Relaxed structures: Mg2HgZn3O6

In Mg2HgZn3O6, every Mg atom was replaced by Be, Ca, Cd or Pb. Each began in the structure of Mg2HgZn3O6, and the atoms and the lattice relaxed within its symmetry.

Mg2HgZn3O6 (P3m1), relaxed in LDA (VASP):
{"group": "P3m1", "cell": {"a": 3.225, "c": 16.235}, "sites": [["Hg", "1a", 0, 0, 0.5939], ["Mg", "1a", 0, 0, 0.0821], ["Mg", "1b", "1/3", "2/3", 0.7643], ["O", "1a", 0, 0, 0.2022], ["O", "1a", 0, 0, 0.7298], ["O", "1b", "1/3", "2/3", 0.3618], ["O", "1b", "1/3", "2/3", 0.8845], ["O", "1c", "2/3", "1/3", 0.0445], ["O", "1c", "2/3", "1/3", 0.5185], ["Zn", "1b", "1/3", "2/3", 0.2423], ["Zn", "1c", "2/3", "1/3", 0.401], ["Zn", "1c", "2/3", "1/3", 0.9251]]}

Mg2HgZn3O6 (P3m1), relaxed in PBEsol+D3(BJ) (SIESTA):
{"group": "P3m1", "cell": {"a": 3.244, "c": 16.33}, "sites": [["Hg", "1a", 0, 0, 0.593], ["Mg", "1a", 0, 0, 0.0822], ["Mg", "1b", "1/3", "2/3", 0.7636], ["O", "1a", 0, 0, 0.2028], ["O", "1a", 0, 0, 0.7286], ["O", "1b", "1/3", "2/3", 0.3626], ["O", "1b", "1/3", "2/3", 0.8842], ["O", "1c", "2/3", "1/3", 0.0443], ["O", "1c", "2/3", "1/3", 0.5193], ["Zn", "1b", "1/3", "2/3", 0.2432], ["Zn", "1c", "2/3", "1/3", 0.4015], ["Zn", "1c", "2/3", "1/3", 0.9248]]}

Be2HgZn3O6 (P3m1), unstable to distortion according to a learned potential, relaxed in PBEsol (our DFT code):
{"group": "P3m1", "cell": {"a": 3.042, "c": 15.987}, "sites": [["Be", "1a", 0, 0, 0.0807], ["Be", "1b", "1/3", "2/3", 0.7762], ["Hg", "1a", 0, 0, 0.6089], ["O", "1a", 0, 0, 0.1791], ["O", "1a", 0, 0, 0.7468], ["O", "1b", "1/3", "2/3", 0.3509], ["O", "1b", "1/3", "2/3", 0.8751], ["O", "1c", "2/3", "1/3", 0.0484], ["O", "1c", "2/3", "1/3", 0.5218], ["Zn", "1b", "1/3", "2/3", 0.2311], ["Zn", "1c", "2/3", "1/3", 0.4037], ["Zn", "1c", "2/3", "1/3", 0.9274]]}

Be2HgZn3O6 (P3m1), unstable to distortion according to a learned potential, relaxed in LDA (VASP):
{"group": "P3m1", "cell": {"a": 3.013, "c": 15.886}, "sites": [["Be", "1a", 0, 0, 0.0806], ["Be", "1b", "1/3", "2/3", 0.7766], ["Hg", "1a", 0, 0, 0.6093], ["O", "1a", 0, 0, 0.1789], ["O", "1a", 0, 0, 0.7474], ["O", "1b", "1/3", "2/3", 0.3504], ["O", "1b", "1/3", "2/3", 0.8754], ["O", "1c", "2/3", "1/3", 0.0485], ["O", "1c", "2/3", "1/3", 0.5209], ["Zn", "1b", "1/3", "2/3", 0.2309], ["Zn", "1c", "2/3", "1/3", 0.4032], ["Zn", "1c", "2/3", "1/3", 0.9278]]}

Be2HgZn3O6 (P3m1), unstable to distortion according to a learned potential, relaxed in HSE06 (VASP):
{"group": "P3m1", "cell": {"a": 3.077, "c": 15.957}, "sites": [["Be", "1a", 0, 0, 0.0815], ["Be", "1b", "1/3", "2/3", 0.7767], ["Hg", "1a", 0, 0, 0.608], ["O", "1a", 0, 0, 0.1794], ["O", "1a", 0, 0, 0.7458], ["O", "1b", "1/3", "2/3", 0.3515], ["O", "1b", "1/3", "2/3", 0.8749], ["O", "1c", "2/3", "1/3", 0.0483], ["O", "1c", "2/3", "1/3", 0.5233], ["Zn", "1b", "1/3", "2/3", 0.2307], ["Zn", "1c", "2/3", "1/3", 0.4035], ["Zn", "1c", "2/3", "1/3", 0.9264]]}

Ca2HgZn3O6 (P3m1), relaxed in PBEsol (our DFT code):
{"group": "P3m1", "cell": {"a": 3.417, "c": 17.01}, "sites": [["Ca", "1a", 0, 0, 0.0881], ["Ca", "1b", "1/3", "2/3", 0.7566], ["Hg", "1a", 0, 0, 0.5791], ["O", "1a", 0, 0, 0.2206], ["O", "1a", 0, 0, 0.7081], ["O", "1b", "1/3", "2/3", 0.3705], ["O", "1b", "1/3", "2/3", 0.8889], ["O", "1c", "2/3", "1/3", 0.0382], ["O", "1c", "2/3", "1/3", 0.5164], ["Zn", "1b", "1/3", "2/3", 0.2559], ["Zn", "1c", "2/3", "1/3", 0.403], ["Zn", "1c", "2/3", "1/3", 0.9246]]}

Ca2HgZn3O6 (P3m1), relaxed in LDA (VASP):
{"group": "P3m1", "cell": {"a": 3.373, "c": 16.881}, "sites": [["Ca", "1a", 0, 0, 0.0885], ["Ca", "1b", "1/3", "2/3", 0.7576], ["Hg", "1a", 0, 0, 0.5797], ["O", "1a", 0, 0, 0.2205], ["O", "1a", 0, 0, 0.7087], ["O", "1b", "1/3", "2/3", 0.3698], ["O", "1b", "1/3", "2/3", 0.8895], ["O", "1c", "2/3", "1/3", 0.0381], ["O", "1c", "2/3", "1/3", 0.5155], ["Zn", "1b", "1/3", "2/3", 0.2552], ["Zn", "1c", "2/3", "1/3", 0.4023], ["Zn", "1c", "2/3", "1/3", 0.9246]]}

Ca2HgZn3O6 (P3m1), relaxed in HSE06 (VASP):
{"group": "P3m1", "cell": {"a": 3.45, "c": 17.132}, "sites": [["Ca", "1a", 0, 0, 0.0879], ["Ca", "1b", "1/3", "2/3", 0.7556], ["Hg", "1a", 0, 0, 0.578], ["O", "1a", 0, 0, 0.2203], ["O", "1a", 0, 0, 0.7072], ["O", "1b", "1/3", "2/3", 0.3711], ["O", "1b", "1/3", "2/3", 0.8879], ["O", "1c", "2/3", "1/3", 0.0382], ["O", "1c", "2/3", "1/3", 0.5182], ["Zn", "1b", "1/3", "2/3", 0.2567], ["Zn", "1c", "2/3", "1/3", 0.4043], ["Zn", "1c", "2/3", "1/3", 0.9246]]}

Cd2HgZn3O6 (P3m1), relaxed in PBEsol (our DFT code):
{"group": "P3m1", "cell": {"a": 3.345, "c": 17.225}, "sites": [["Cd", "1a", 0, 0, 0.0923], ["Cd", "1b", "1/3", "2/3", 0.7628], ["Hg", "1a", 0, 0, 0.5806], ["O", "1a", 0, 0, 0.2186], ["O", "1a", 0, 0, 0.7074], ["O", "1b", "1/3", "2/3", 0.3672], ["O", "1b", "1/3", "2/3", 0.8892], ["O", "1c", "2/3", "1/3", 0.0364], ["O", "1c", "2/3", "1/3", 0.5141], ["Zn", "1b", "1/3", "2/3", 0.2541], ["Zn", "1c", "2/3", "1/3", 0.4027], ["Zn", "1c", "2/3", "1/3", 0.9246]]}

Cd2HgZn3O6 (P3m1), relaxed in LDA (VASP):
{"group": "P3m1", "cell": {"a": 3.307, "c": 17.15}, "sites": [["Cd", "1a", 0, 0, 0.093], ["Cd", "1b", "1/3", "2/3", 0.7637], ["Hg", "1a", 0, 0, 0.5807], ["O", "1a", 0, 0, 0.2189], ["O", "1a", 0, 0, 0.707], ["O", "1b", "1/3", "2/3", 0.3668], ["O", "1b", "1/3", "2/3", 0.8895], ["O", "1c", "2/3", "1/3", 0.036], ["O", "1c", "2/3", "1/3", 0.513], ["Zn", "1b", "1/3", "2/3", 0.2542], ["Zn", "1c", "2/3", "1/3", 0.4023], ["Zn", "1c", "2/3", "1/3", 0.9248]]}

Cd2HgZn3O6 (P3m1), relaxed in HSE06 (VASP):
{"group": "P3m1", "cell": {"a": 3.394, "c": 17.23}, "sites": [["Cd", "1a", 0, 0, 0.0911], ["Cd", "1b", "1/3", "2/3", 0.7611], ["Hg", "1a", 0, 0, 0.5792], ["O", "1a", 0, 0, 0.218], ["O", "1a", 0, 0, 0.708], ["O", "1b", "1/3", "2/3", 0.3678], ["O", "1b", "1/3", "2/3", 0.8886], ["O", "1c", "2/3", "1/3", 0.0371], ["O", "1c", "2/3", "1/3", 0.5163], ["Zn", "1b", "1/3", "2/3", 0.2546], ["Zn", "1c", "2/3", "1/3", 0.4039], ["Zn", "1c", "2/3", "1/3", 0.9242]]}

Pb2HgZn3O6 (P3m1), unstable to distortion according to a learned potential, relaxed in PBEsol (our DFT code):
{"group": "P3m1", "cell": {"a": 3.391, "c": 18.284}, "sites": [["Hg", "1a", 0, 0, 0.566], ["O", "1a", 0, 0, 0.2382], ["O", "1a", 0, 0, 0.69], ["O", "1b", "1/3", "2/3", 0.3746], ["O", "1b", "1/3", "2/3", 0.8962], ["O", "1c", "2/3", "1/3", 0.0314], ["O", "1c", "2/3", "1/3", 0.5092], ["Pb", "1a", 0, 0, 0.0982], ["Pb", "1b", "1/3", "2/3", 0.7558], ["Zn", "1b", "1/3", "2/3", 0.2657], ["Zn", "1c", "2/3", "1/3", 0.4018], ["Zn", "1c", "2/3", "1/3", 0.9229]]}

Pb2HgZn3O6 (P3m1), unstable to distortion according to a learned potential, relaxed in LDA (VASP):
{"group": "P3m1", "cell": {"a": 3.351, "c": 18.138}, "sites": [["Hg", "1a", 0, 0, 0.5671], ["O", "1a", 0, 0, 0.2377], ["O", "1a", 0, 0, 0.6901], ["O", "1b", "1/3", "2/3", 0.3738], ["O", "1b", "1/3", "2/3", 0.8962], ["O", "1c", "2/3", "1/3", 0.0309], ["O", "1c", "2/3", "1/3", 0.5082], ["Pb", "1a", 0, 0, 0.099], ["Pb", "1b", "1/3", "2/3", 0.7572], ["Zn", "1b", "1/3", "2/3", 0.2652], ["Zn", "1c", "2/3", "1/3", 0.4014], ["Zn", "1c", "2/3", "1/3", 0.9232]]}

Pb2HgZn3O6 (P3m1), unstable to distortion according to a learned potential, relaxed in HSE06 (VASP):
{"group": "P3m1", "cell": {"a": 3.428, "c": 18.378}, "sites": [["Hg", "1a", 0, 0, 0.5643], ["O", "1a", 0, 0, 0.2384], ["O", "1a", 0, 0, 0.6899], ["O", "1b", "1/3", "2/3", 0.3761], ["O", "1b", "1/3", "2/3", 0.8953], ["O", "1c", "2/3", "1/3", 0.0324], ["O", "1c", "2/3", "1/3", 0.5116], ["Pb", "1a", 0, 0, 0.0967], ["Pb", "1b", "1/3", "2/3", 0.7536], ["Zn", "1b", "1/3", "2/3", 0.2664], ["Zn", "1c", "2/3", "1/3", 0.4026], ["Zn", "1c", "2/3", "1/3", 0.9228]]}

Pb2HgZn3O6 (P3m1), unstable to distortion according to a learned potential, relaxed in PBEsol+D3(BJ) (SIESTA):
{"group": "P3m1", "cell": {"a": 3.377, "c": 18.228}, "sites": [["Hg", "1a", 0, 0, 0.5654], ["O", "1a", 0, 0, 0.2383], ["O", "1a", 0, 0, 0.6886], ["O", "1b", "1/3", "2/3", 0.3748], ["O", "1b", "1/3", "2/3", 0.8953], ["O", "1c", "2/3", "1/3", 0.031], ["O", "1c", "2/3", "1/3", 0.5088], ["Pb", "1a", 0, 0, 0.1], ["Pb", "1b", "1/3", "2/3", 0.7569], ["Zn", "1b", "1/3", "2/3", 0.2665], ["Zn", "1c", "2/3", "1/3", 0.4015], ["Zn", "1c", "2/3", "1/3", 0.923]]}

Cd2HgZn3O6 (P3m1), held on the lattice of Mg2HgZn3O6, relaxed in r2SCAN (our DFT code):
{"group": "P3m1", "cell": {"a": 3.258, "c": 16.41}, "sites": [["Cd", "1a", 0, 0, 0.0931], ["Cd", "1b", "1/3", "2/3", 0.7641], ["Hg", "1a", 0, 0, 0.5796], ["O", "1a", 0, 0, 0.2214], ["O", "1a", 0, 0, 0.7082], ["O", "1b", "1/3", "2/3", 0.3677], ["O", "1b", "1/3", "2/3", 0.8924], ["O", "1c", "2/3", "1/3", 0.037], ["O", "1c", "2/3", "1/3", 0.512], ["Zn", "1b", "1/3", "2/3", 0.2525], ["Zn", "1c", "2/3", "1/3", 0.3988], ["Zn", "1c", "2/3", "1/3", 0.9231]]}

Cd2HgZn3O6 (P3m1), held on the lattice of Mg2HgZn3O6, relaxed in PBEsol (our DFT code):
{"group": "P3m1", "cell": {"a": 3.26, "c": 16.371}, "sites": [["Cd", "1a", 0, 0, 0.093], ["Cd", "1b", "1/3", "2/3", 0.7641], ["Hg", "1a", 0, 0, 0.5796], ["O", "1a", 0, 0, 0.2215], ["O", "1a", 0, 0, 0.7082], ["O", "1b", "1/3", "2/3", 0.368], ["O", "1b", "1/3", "2/3", 0.8924], ["O", "1c", "2/3", "1/3", 0.0371], ["O", "1c", "2/3", "1/3", 0.5125], ["Zn", "1b", "1/3", "2/3", 0.2521], ["Zn", "1c", "2/3", "1/3", 0.3987], ["Zn", "1c", "2/3", "1/3", 0.9228]]}

Cd2HgZn3O6 (P3m1), held on the lattice of Mg2HgZn3O6, relaxed in LDA (VASP):
{"group": "P3m1", "cell": {"a": 3.225, "c": 16.235}, "sites": [["Cd", "1a", 0, 0, 0.0937], ["Cd", "1b", "1/3", "2/3", 0.7649], ["Hg", "1a", 0, 0, 0.5795], ["O", "1a", 0, 0, 0.2222], ["O", "1a", 0, 0, 0.708], ["O", "1b", "1/3", "2/3", 0.3677], ["O", "1b", "1/3", "2/3", 0.8933], ["O", "1c", "2/3", "1/3", 0.0369], ["O", "1c", "2/3", "1/3", 0.5112], ["Zn", "1b", "1/3", "2/3", 0.252], ["Zn", "1c", "2/3", "1/3", 0.3978], ["Zn", "1c", "2/3", "1/3", 0.9229]]}

Cd2HgZn3O6 (P3m1), held on the lattice of Mg2HgZn3O6, relaxed in HSE06 (VASP):
{"group": "P3m1", "cell": {"a": 3.277, "c": 16.435}, "sites": [["Cd", "1a", 0, 0, 0.0922], ["Cd", "1b", "1/3", "2/3", 0.7628], ["Hg", "1a", 0, 0, 0.5793], ["O", "1a", 0, 0, 0.2201], ["O", "1a", 0, 0, 0.7085], ["O", "1b", "1/3", "2/3", 0.3681], ["O", "1b", "1/3", "2/3", 0.8911], ["O", "1c", "2/3", "1/3", 0.0371], ["O", "1c", "2/3", "1/3", 0.5143], ["Zn", "1b", "1/3", "2/3", 0.2532], ["Zn", "1c", "2/3", "1/3", 0.4006], ["Zn", "1c", "2/3", "1/3", 0.9228]]}
